Computed properties of Fe2PtNi2 (Cm)

The starting structure is that of Ni (Fm-3m), with 2/5 of the Ni replaced by Fe and 1/5 of the Ni replaced by Pt in one ordered arrangement.

Structure relaxed by PBEsol in the program VASP. Relaxed separately: the machine-learned potential MACE-MPA-0.

Computing times, on virtual CPUs of a shared server
Method | k-points | One run
PBEsol (VASP) | 14×14×14 | 3.9 min on 16 CPUs
MACE-MPA-0 | n/a | under 1 s on 1 CPU
One run is the wall time to compute the 5-atom cell from scratch, at fixed geometry with those k-points, plus any analysis of its bands, orbitals and charges, which differs between methods.

The density of states is a broadened average over interpolated bands, and can be 20% or more from the value at the Fermi level itself. Bulk Fe2PtNi2 was computed with parallel spins. At its relaxed geometry under PBEsol, one antiparallel start ends about 55 meV per magnetic atom higher, and no other order was tried.

The crystal is monoclinic (Cm). Its primitive cell in extended XYZ format, in Å:
5
Lattice="0.7692 -2.4876 0 3.6379 2.4876 -0.0001 0.5754 1.5406 5.388" pbc="T T T"
Fe 3.632 2.486 0.08
Fe 2.827 2.237 4.35
Ni 2.192 -0.685 1.016
Ni 3.574 1.105 2.096
Pt 1.378 0.426 3.233

Formation energy (eV/atom): PBEsol gives −0.060, MACE-MPA-0 gives −0.075
Spin moment per atom (μB): PBEsol gives 1.38
Volume per atom (Å³): PBEsol gives 11.81, MACE-MPA-0 gives 12.52
Bulk modulus (GPa): MACE-MPA-0 gives 187
Density of states at E_F (states/eV per atom): PBEsol gives 0.90

It has no band gap in PBEsol, and the states at the Fermi level are mainly Ni d and Fe d. The force field EAM has no result, as it relaxes the parent to another structure.

At 0 K, MACE-MPA-0 finds no imaginary vibration in a supercell of 80 atoms.